Relaxed structures from a DFT study of Co on In's site in ZnInGaO4 (R3m); ordered model, neutral

They can include metastable forms, forms that only their symmetry keeps from distorting, and reference structures, such as a clean host or a free molecule. Many lattices were held, and may come from another functional.

A supercell with the defect (1 Co, 9 Ga, 8 In, 36 O and 9 Zn atoms), relaxed in r2SCAN:
63
Lattice="-4.9757 -8.6182 0 -9.9514 0 0 3.3171 -3.8303 -8.603" pbc="T T T"
Zn -11.606 -12.445 -8.602
O -4.949 -10.522 -8.052
O -1.68 -10.497 -8.074
O -0.014 -7.653 -8.057
O -6.611 -7.641 -8.052
O -4.955 -4.824 -8.074
O -1.66 -4.803 -8.057
O 1.638 -4.798 -8.061
O -8.297 -10.535 -8.049
O -3.328 -7.666 -8.005
O -6.63 -3.83 -6.243
Ga -11.616 -10.56 -6.07
Ga -8.299 -10.538 -6.072
Ga -4.964 -10.533 -6.072
O -9.971 -9.584 -6.066
O -6.633 -9.576 -6.102
Ga -9.959 -7.658 -6.078
Ga -6.628 -7.651 -6.072
Ga -3.318 -7.662 -6.053
O -8.294 -6.692 -6.066
O -1.661 -6.705 -6.077
Ga -8.269 -4.775 -6.071
Ga -5.001 -4.781 -6.07
Ga -1.66 -4.797 -6.079
O -3.333 -3.844 -6.067
O 0.009 -3.838 -6.066
O -3.301 -9.586 -6.023
O -4.976 -6.685 -6.022
O -9.946 -7.664 -4.12
O -6.64 -7.667 -4.106
O -3.321 -7.664 -4.103
O -1.658 -4.783 -4.12
O -8.127 -4.692 -4.099
O -5.143 -4.684 -4.092
O -6.628 -2.114 -4.092
O -3.315 -1.914 -4.112
O -0.008 -1.917 -4.107
In -13.245 -9.62 -3.064
In -9.977 -9.618 -3.067
In -11.608 -6.703 -3.053
In -8.273 -6.662 -3.066
In -5.001 -6.661 -3.064
In -9.906 -3.834 -3.067
Co -6.633 -3.83 -3.076
In -3.365 -3.832 -3.067
In -6.633 -9.575 -3.018
O -6.64 -5.55 -2.061
O -8.127 -2.976 -2.062
O -5.141 -2.97 -2.051
O -11.605 -8.632 -2.007
O -8.31 -8.61 -1.994
O -4.961 -8.61 -1.985
O -9.938 -5.738 -1.995
O -3.326 -5.736 -2.007
O -1.659 -2.892 -1.994
Zn -6.63 -5.7 -0.085
Zn -8.252 -2.89 -0.085
Zn -5.016 -2.895 -0.066
Zn -11.612 -8.628 -0.027
Zn -8.295 -8.616 -0.021
Zn -9.941 -5.738 -0.008
Zn -3.327 -5.741 -0.027
Zn -1.659 -2.873 -0.021

A supercell with the defect (1 Co, 25 Ga, 24 In, 100 O and 25 Zn atoms), relaxed in r2SCAN:
175
Lattice="-8.2929 -4.7879 8.603 0 9.5758 8.603 -8.2929 4.7879 -8.603" pbc="T T T"
O -8.293 4.788 -6.232
Ga -9.924 3.846 -6.066
Ga -6.661 3.846 -6.066
Ga -8.293 6.672 -6.066
O -9.776 3.932 -4.094
O -6.809 3.932 -4.093
O -8.293 6.501 -4.093
In -13.258 1.921 -3.055
In -3.328 1.921 -3.055
In -9.919 1.975 -3.062
In -6.666 1.975 -3.062
In -11.543 4.786 -3.062
Co -8.293 4.788 -3.073
In -5.043 4.786 -3.062
In -9.916 7.603 -3.062
In -6.669 7.603 -3.062
In -8.293 10.521 -3.055
O -8.293 3.079 -2.053
O -9.773 5.642 -2.054
O -6.813 5.642 -2.053
O -11.592 2.883 -1.996
O -4.994 2.883 -1.996
O -8.293 8.597 -1.996
Zn -8.293 2.922 -0.075
Zn -9.909 5.721 -0.075
Zn -6.677 5.721 -0.074
Zn -9.949 0.014 -0.01
Zn -6.637 0.014 -0.01
Zn 0 0 0.002
Zn -11.602 2.877 -0.015
Zn -4.983 2.877 -0.015
Zn -13.255 5.741 -0.01
Zn -3.33 5.741 -0.01
Zn -11.599 8.609 -0.01
Zn -8.293 8.61 -0.015
Zn -4.987 8.609 -0.01
O -9.927 1.937 0.543
O -6.658 1.937 0.543
O -11.579 4.798 0.543
O -5.006 4.798 0.543
O -9.944 7.629 0.543
O -6.641 7.629 0.543
O -13.266 1.916 0.561
O -3.319 1.916 0.561
O -8.293 4.788 0.594
O -8.293 10.531 0.561
Ga -11.618 -0.954 2.529
Ga -8.293 -0.952 2.53
Ga -4.968 -0.954 2.529
O -13.29 -0.008 2.543
O -9.957 0.007 2.51
O -6.629 0.007 2.51
O -3.295 -0.008 2.543
Ga -13.275 1.911 2.533
Ga -9.947 1.922 2.525
Ga -6.638 1.922 2.525
Ga -3.31 1.911 2.532
O -14.945 2.858 2.543
O -11.613 2.871 2.504
O -8.293 2.873 2.547
O -4.973 2.871 2.504
O -1.64 2.858 2.543
Ga -14.928 4.779 2.529
Ga -11.602 4.789 2.525
Ga -8.293 4.788 2.548
Ga -4.983 4.789 2.525
Ga -1.657 4.779 2.529
O -13.265 5.737 2.51
O -9.951 5.746 2.547
O -6.634 5.746 2.547
O -3.32 5.737 2.51
Ga -13.263 7.658 2.53
Ga -9.948 7.654 2.525
Ga -6.638 7.654 2.525
Ga -3.322 7.658 2.53
O -11.601 8.62 2.51
O -8.293 8.622 2.504
O -4.985 8.62 2.51
Ga -11.603 10.539 2.529
Ga -8.293 10.541 2.532
Ga -4.983 10.539 2.529
O -9.948 11.514 2.543
O -6.638 11.514 2.543
O -11.638 -0.952 4.482
O -8.293 -0.951 4.483
O -4.947 -0.952 4.481
O -13.275 1.911 4.488
O -9.963 1.913 4.49
O -6.623 1.913 4.49
O -3.31 1.911 4.488
O -14.936 4.76 4.482
O -11.617 4.779 4.49
O -8.293 4.788 4.503
O -4.968 4.779 4.49
O -1.649 4.76 4.481
O -13.263 7.657 4.483
O -9.947 7.672 4.49
O -6.639 7.672 4.49
O -3.323 7.657 4.483
O -8.293 10.541 4.488
O -11.591 10.555 4.481
O -4.995 10.555 4.481
In -8.293 -2.871 5.554
In -9.969 0.002 5.556
In -6.617 0.002 5.556
In -11.621 2.867 5.57
In -8.293 2.868 5.56
In -4.965 2.867 5.57
In -13.275 5.729 5.556
In -9.955 5.748 5.56
In -6.63 5.748 5.56
In -3.31 5.729 5.556
In -14.925 8.617 5.554
In -11.599 8.632 5.556
In -8.293 8.631 5.57
In -4.986 8.632 5.556
In -1.66 8.617 5.554
O -9.961 -1.913 6.61
O -6.625 -1.913 6.61
O -11.653 0.944 6.619
O -8.293 0.95 6.621
O -4.932 0.944 6.619
O -13.302 3.799 6.619
O -9.957 3.827 6.625
O -6.628 3.827 6.625
O -3.284 3.799 6.619
O -14.93 6.694 6.61
O -11.617 6.707 6.621
O -8.293 6.71 6.625
O -4.969 6.707 6.621
O -1.656 6.694 6.61
O -13.262 9.583 6.61
O -9.941 9.62 6.619
O -6.644 9.62 6.619
O -3.323 9.583 6.61
Zn -9.95 -1.917 8.583
Zn -6.635 -1.917 8.583
Zn -8.293 0.95 8.597
Zn -9.954 3.829 8.598
Zn -6.632 3.829 8.597
Zn -14.928 6.705 8.583
Zn -11.616 6.707 8.597
Zn -8.293 6.706 8.597
Zn -4.969 6.707 8.597
Zn -1.657 6.705 8.583
Zn -13.271 9.576 8.583
Zn -3.315 9.576 8.583
O -8.293 -2.851 9.146
O -14.908 8.608 9.146
O -1.677 8.608 9.146
O -9.96 -0.007 9.162
O -6.625 -0.007 9.162
O -11.616 2.87 9.161
O -8.293 2.869 9.159
O -4.97 2.87 9.161
O -13.279 5.741 9.162
O -9.955 5.748 9.159
O -6.631 5.748 9.159
O -3.307 5.741 9.162
O -11.611 8.63 9.162
O -8.293 8.625 9.161
O -4.974 8.63 9.162
O -8.293 0.953 11.111
Ga -8.293 2.871 11.13
O -9.954 3.829 11.113
O -6.632 3.829 11.113
Ga -9.953 5.746 11.13
Ga -6.633 5.746 11.13
O -11.614 6.705 11.111
O -8.293 6.706 11.113
O -4.972 6.705 11.11
O -8.293 2.869 13.083
O -9.955 5.747 13.083
O -6.631 5.747 13.083
O -8.293 4.788 15.222

A supercell with the defect (1 Co, 9 Ga, 8 In, 36 O and 9 Zn atoms), relaxed in HSE06:
63
Lattice="-4.9688 -8.6062 0 -9.9376 0 0 3.3125 -3.825 -8.6122" pbc="T T T"
O -4.944 -10.507 -8.051
O -1.676 -10.484 -8.075
O -6.603 -7.633 -8.051
O -0.012 -7.643 -8.055
O -4.949 -4.815 -8.075
O -1.657 -4.794 -8.055
O 1.639 -4.79 -8.058
O -8.284 -10.519 -8.048
O -3.322 -7.654 -8.004
O -6.62 -3.823 -6.234
Ga -11.599 -10.545 -6.07
Ga -8.287 -10.523 -6.072
Ga -4.957 -10.519 -6.074
O -9.956 -9.571 -6.065
O -6.624 -9.562 -6.094
Ga -3.313 -7.651 -6.056
Ga -9.944 -7.647 -6.08
Ga -6.619 -7.64 -6.074
O -8.282 -6.682 -6.064
O -1.657 -6.695 -6.074
Ga -8.256 -4.767 -6.069
Ga -4.994 -4.773 -6.07
Ga -1.657 -4.789 -6.08
O -3.329 -3.838 -6.065
O 0.01 -3.833 -6.064
O -3.296 -9.574 -6.026
O -4.97 -6.675 -6.026
O -9.931 -7.653 -4.121
O -6.629 -7.652 -4.106
O -3.317 -7.653 -4.106
O -1.656 -4.775 -4.121
O -8.114 -4.684 -4.097
O -5.136 -4.677 -4.09
O -6.619 -2.11 -4.09
O -3.313 -1.913 -4.111
O -0.004 -1.915 -4.106
In -13.225 -9.606 -3.071
In -9.962 -9.605 -3.073
In -11.591 -6.693 -3.064
In -8.259 -6.651 -3.074
In -4.993 -6.65 -3.071
In -9.89 -3.828 -3.074
Co -6.623 -3.824 -3.08
In -3.361 -3.826 -3.073
In -6.623 -9.561 -3.027
O -6.629 -5.541 -2.073
O -8.114 -2.971 -2.074
O -5.133 -2.965 -2.063
O -11.588 -8.619 -2.021
O -8.296 -8.598 -2.006
O -4.954 -8.598 -1.999
O -9.922 -5.729 -2.011
O -3.32 -5.727 -2.02
O -1.656 -2.886 -2.006
Zn -6.621 -5.693 -0.086
Zn -8.241 -2.886 -0.087
Zn -5.006 -2.89 -0.068
Zn -11.596 -8.615 -0.03
Zn -8.281 -8.604 -0.025
Zn -4.965 -8.603 -0.004
Zn -9.928 -5.73 -0.014
Zn -3.322 -5.733 -0.03
Zn -1.655 -2.868 -0.024

A supercell with the defect (1 Co, 9 Ga, 8 In, 36 O and 9 Zn atoms), relaxed in PBEsol:
63
Lattice="-4.9748 -8.6167 0 -9.9497 0 0 3.3166 -3.8296 -8.5971" pbc="T T T"
Zn -11.603 -12.442 -8.596
O -1.683 -10.492 -8.071
O -0.014 -7.651 -8.053
O -4.953 -4.826 -8.071
O -1.659 -4.802 -8.053
O 1.638 -4.797 -8.055
O -8.297 -10.533 -8.043
O -4.943 -10.519 -8.047
O -3.328 -7.664 -7.998
O -6.607 -7.636 -8.047
O -6.628 -3.828 -6.25
Ga -11.613 -10.559 -6.063
Ga -8.297 -10.535 -6.065
Ga -4.961 -10.531 -6.066
O -9.971 -9.582 -6.057
O -6.63 -9.573 -6.105
Ga -9.957 -7.655 -6.073
Ga -6.625 -7.648 -6.066
O -8.292 -6.689 -6.057
O -1.66 -6.704 -6.073
Ga -8.265 -4.772 -6.062
Ga -5 -4.779 -6.063
Ga -1.658 -4.797 -6.074
O -3.333 -3.845 -6.058
O 0.012 -3.839 -6.056
O -3.297 -9.585 -6.009
Ga -3.316 -7.66 -6.047
O -4.974 -6.681 -6.008
O -9.944 -7.661 -4.113
O -6.639 -7.668 -4.1
O -3.319 -7.661 -4.097
O -1.657 -4.782 -4.113
O -8.11 -4.681 -4.084
O -5.157 -4.672 -4.079
O -6.626 -2.131 -4.08
O -3.311 -1.912 -4.107
O -0.011 -1.915 -4.101
In -13.241 -9.619 -3.063
In -9.975 -9.617 -3.064
In -8.271 -6.659 -3.062
In -5 -6.658 -3.062
In -9.903 -3.833 -3.063
Co -6.631 -3.829 -3.073
In -3.365 -3.831 -3.064
In -6.631 -9.573 -3.009
In -11.605 -6.701 -3.046
O -6.638 -5.533 -2.066
O -8.112 -2.984 -2.067
O -5.154 -2.977 -2.056
O -11.603 -8.63 -2.003
O -8.309 -8.607 -1.991
O -4.959 -8.608 -1.982
O -9.937 -5.737 -1.988
O -3.325 -5.735 -2.003
O -1.659 -2.893 -1.99
Zn -6.628 -5.696 -0.092
Zn -8.248 -2.89 -0.093
Zn -5.016 -2.895 -0.069
Zn -11.61 -8.627 -0.026
Zn -8.292 -8.614 -0.02
Zn -9.938 -5.736 -0.003
Zn -3.328 -5.739 -0.026
Zn -1.657 -2.871 -0.02
